Relaxed structures: Mg3Au2In

Films of Mg3Au2In were cut with (110) or (101) faces. Each has the bulk's composition, and bare surfaces. Indices refer to the conventional cell of the ordered crystal (P4/mmm). The in-plane lattice was held at the bulk's, and all atoms relaxed.

Mg3Au2In (P4/mmm), relaxed in r2SCAN (our DFT code):
{"group": "P4/mmm", "cell": {"a": 3.288, "c": 10.663}, "sites": [["Au", "2h", 0.5, 0.5, 0.1533], ["In", "1d", 0.5, 0.5, 0.5], ["Mg", "1a", 0, 0, 0], ["Mg", "2g", 0, 0, 0.3013]]}

Mg3Au2In (P4/mmm), relaxed in PBEsol (our DFT code):
{"group": "P4/mmm", "cell": {"a": 3.278, "c": 10.615}, "sites": [["Au", "2h", 0.5, 0.5, 0.1531], ["In", "1d", 0.5, 0.5, 0.5], ["Mg", "1a", 0, 0, 0], ["Mg", "2g", 0, 0, 0.3017]]}

Mg3Au2In (P4/mmm), relaxed in OFR2 (VASP):
{"group": "P4/mmm", "cell": {"a": 3.259, "c": 10.621}, "sites": [["Au", "2h", 0.5, 0.5, 0.1523], ["In", "1d", 0.5, 0.5, 0.5], ["Mg", "1a", 0, 0, 0], ["Mg", "2g", 0, 0, 0.3003]]}

Mg3Au2In (P4/mmm), relaxed in LDA (SIESTA):
{"group": "P4/mmm", "cell": {"a": 3.243, "c": 10.484}, "sites": [["Au", "2h", 0.5, 0.5, 0.1537], ["In", "1d", 0.5, 0.5, 0.5], ["Mg", "1a", 0, 0, 0], ["Mg", "2g", 0, 0, 0.3024]]}

The (110) surface of Mg3Au2In (P4/mmm), 9.4 Å film, relaxed in r2SCAN (our DFT code):
24
Lattice="10.6642 0 0 0 4.65 0 0 0 20.0684" pbc="T T F"
In 5.332 0 6.325
Mg 3.142 2.325 6.469
Mg 7.522 2.325 6.469
Mg 0 2.325 6.573
Au 1.597 0 6.656
Au 9.067 0 6.656
In 5.332 2.325 8.716
Mg 3.277 0 8.84
Mg 7.387 0 8.84
Mg 0 0 8.909
Au 1.685 2.325 8.907
Au 8.979 2.325 8.907
Au 1.685 0 11.161
Au 8.979 0 11.161
Mg 0 2.325 11.16
Mg 3.277 2.325 11.228
Mg 7.387 2.325 11.228
In 5.332 0 11.353
Au 1.597 2.325 13.413
Au 9.067 2.325 13.413
Mg 0 0 13.496
Mg 3.142 0 13.599
Mg 7.522 0 13.599
In 5.332 2.325 13.743

The (110) surface of Mg3Au2In (P4/mmm), 9.4 Å film, relaxed in PBEsol (our DFT code):
24
Lattice="10.6141 0 0 0 4.6362 0 0 0 20.0684" pbc="T T F"
In 5.307 0 6.356
Mg 0 2.318 6.546
Mg 3.128 2.318 6.455
Mg 7.486 2.318 6.455
Au 1.584 0 6.68
Au 9.03 0 6.68
In 5.307 2.318 8.731
Mg 0 0 8.929
Mg 3.254 0 8.859
Mg 7.36 0 8.859
Au 1.67 2.318 8.879
Au 8.944 2.318 8.879
Mg 0 2.318 11.139
Au 1.67 0 11.189
Au 8.944 0 11.189
Mg 3.254 2.318 11.21
Mg 7.36 2.318 11.21
In 5.307 0 11.337
Au 1.584 2.318 13.389
Au 9.03 2.318 13.389
Mg 0 0 13.522
Mg 3.128 0 13.614
Mg 7.486 0 13.614
In 5.307 2.318 13.712

The (110) surface of Mg3Au2In (P4/mmm), 9.4 Å film, relaxed in LDA (SIESTA):
24
Lattice="10.4839 0 0 0 4.5864 0 0 0 20.0684" pbc="T T F"
In 5.242 0 6.402
Mg 3.105 2.293 6.469
Mg 7.379 2.293 6.469
Mg 0 2.293 6.574
Au 1.575 0 6.757
Au 8.909 0 6.757
In 5.242 2.293 8.724
Mg 3.245 0 8.884
Mg 7.239 0 8.884
Au 1.667 2.293 8.88
Au 8.817 2.293 8.88
Mg 0 0 8.96
Mg 0 2.293 11.109
Au 1.667 0 11.188
Au 8.817 0 11.188
Mg 3.245 2.293 11.184
Mg 7.239 2.293 11.184
In 5.242 0 11.344
Au 1.575 2.293 13.311
Au 8.909 2.293 13.311
Mg 0 0 13.495
Mg 3.105 0 13.6
Mg 7.379 0 13.6
In 5.242 2.293 13.666

The (101) surface of Mg3Au2In (P4/mmm), 9.5 Å film, relaxed in r2SCAN (our DFT code):
18
Lattice="11.1582 0 0 0 3.288 0 0 0 21.5268" pbc="T T F"
Mg 6.741 0 6.835
Au 1.149 1.644 6.785
In 4.119 1.644 7.195
Mg 10.174 0 7.604
Au 8.081 1.644 8.562
Mg 1.967 0 8.738
Mg 5.906 0 9.719
Au 11.072 1.644 9.82
Mg 9.028 0 10.763
In 3.449 1.644 10.763
Au 6.985 1.644 11.707
Mg 0.992 0 11.808
Mg 4.931 0 12.789
Au 9.975 1.644 12.965
Mg 7.882 0 13.922
In 2.779 1.644 14.331
Mg 0.157 0 14.691
Au 5.749 1.644 14.742

The (101) surface of Mg3Au2In (P4/mmm), 9.5 Å film, relaxed in PBEsol (our DFT code):
18
Lattice="11.1077 0 0 0 3.2783 0 0 0 21.5268" pbc="T T F"
Mg 6.736 0 6.832
Au 1.174 1.639 6.806
In 4.097 1.639 7.199
Mg 10.141 0 7.598
Au 8.059 1.639 8.59
Mg 1.96 0 8.763
Mg 5.891 0 9.707
Au 11.021 1.639 9.814
Mg 8.987 0 10.763
In 3.433 1.639 10.763
Au 6.954 1.639 11.713
Mg 0.976 0 11.82
Mg 4.906 0 12.764
Au 9.915 1.639 12.937
Mg 7.834 0 13.929
In 2.77 1.639 14.328
Mg 0.13 0 14.695
Au 5.692 1.639 14.72

The (101) surface of Mg3Au2In (P4/mmm), 9.5 Å film, relaxed in LDA (SIESTA):
18
Lattice="10.973 0 0 0 3.2431 0 0 0 21.5268" pbc="T T F"
Mg 6.69 0 6.836
Au 1.16 1.622 6.858
In 4.067 1.622 7.205
Mg 10.011 0 7.636
Au 7.954 1.622 8.649
Mg 1.948 0 8.791
Mg 5.804 0 9.683
Au 10.909 1.622 9.836
Mg 8.878 0 10.763
In 3.392 1.622 10.763
Au 6.848 1.622 11.691
Mg 0.979 0 11.844
Mg 4.836 0 12.735
Au 9.802 1.622 12.878
Mg 7.746 0 13.891
In 2.716 1.622 14.322
Mg 0.093 0 14.691
Au 5.623 1.622 14.669
